Ba2CoZnO2S2 (P3m1)

Ba2CoZnO2S2 was derived from Sr2CoZnO2Se2 (P3m1) by replacing Se by S, then replacing Sr by Ba.

HSE06: hybrid DFT (VASP), gave the structure
r2SCAN: meta-GGA DFT (VASP), relaxed for itself
CHGNet 0.3.0: machine-learned potential, relaxed for itself

Computing times, on virtual CPUs of a shared Intel Xeon server
Method | k-points | One run
HSE06 (VASP) | 3×3×1 | not given
r2SCAN (VASP) | 8×8×3 | not given
TPSS (Quantum ESPRESSO) | 8×8×3 | 7.3 min on 16 CPUs
B3PW91 (VASP) | 5×5×1 | not given
CHGNet 0.3.0 | n/a | under 1 s on 1 CPU
One run is the wall time to compute the 8-atom cell from scratch, at fixed geometry with those k-points, plus any analysis of its bands, orbitals and charges, which differs between methods. Semilocal runs correct the energies, forces and stresses of HSE06 (VASP) for a coarse k-mesh, and a single run's time leaves them out.

The formation energy's elemental references include the S8 molecule. Optical values are for the mean permittivity over polarisations, from direct transitions, broadened by 0.1 eV or more, and lack excitons, local fields and phonons. They have a k-mesh of their own (12×12×4), which can leave them a few per cent off. For HSE06 they come from its own bands, often on a coarser mesh. The onset of absorption is not the band gap. In tests on known crystals, it was typically 23% too low in PBEsol and 8% too low in r2SCAN, but 9% too high with the hybrid HSE06. Where d or f shells are partly filled, semilocal DFT can put their empty levels several eV too low, or make an insulator a metal, and the spectrum is then far off. The HSE06 k-mesh is coarse, which can put its gap about 0.1 eV off. The spins were started parallel, and another order may lie lower.

The crystal is trigonal (P3m1). Its primitive cell in POSCAR format:
Ba2CoZnO2S2
1.0
4.0617 0 0
-2.0309 3.5176 0
0 0 11.9819
O Co Zn S Ba
2 1 1 2 2
Direct
0.6667 0.3333 0.0695
0.6667 0.3333 0.5652
0.6667 0.3333 0.225
0.6667 0.3333 0.7232
0 0 0.286
0.3333 0.6667 0.7905
0 0 0.9954
0.3333 0.6667 0.4907

Property | HSE06 | r2SCAN | CHGNet 0.3.0
Band gap (eV) | 3.09 | 1.33 | n/a
Formation energy (eV/atom) | −1.916 | −1.895 | n/a
Spin moment per atom (μB) | 0.38 | 0.37 | n/a
Volume per atom (Å³) | 21.40 | 21.14 | 21.84
Onset of strong absorption (10 per μm), in eV | 3.92 | 3.22 | n/a

In Quantum ESPRESSO, PBEsol gives a band gap of 0.14 eV (while in VASP it gives 0.23 eV). PBEsol in the program VASP disagrees on the band gap, giving 0.23 eV. WC in the program GPAW disagrees on the band gap, giving 0.33 eV. mBJ in the program VASP has no result, as it failed a test of convergence. The Bethe-Salpeter method HSE06+BSE in the program VASP has no result, as it failed a test of convergence.

At 0 K, CHGNet 0.3.0 finds no imaginary vibration in a supercell of 32 atoms.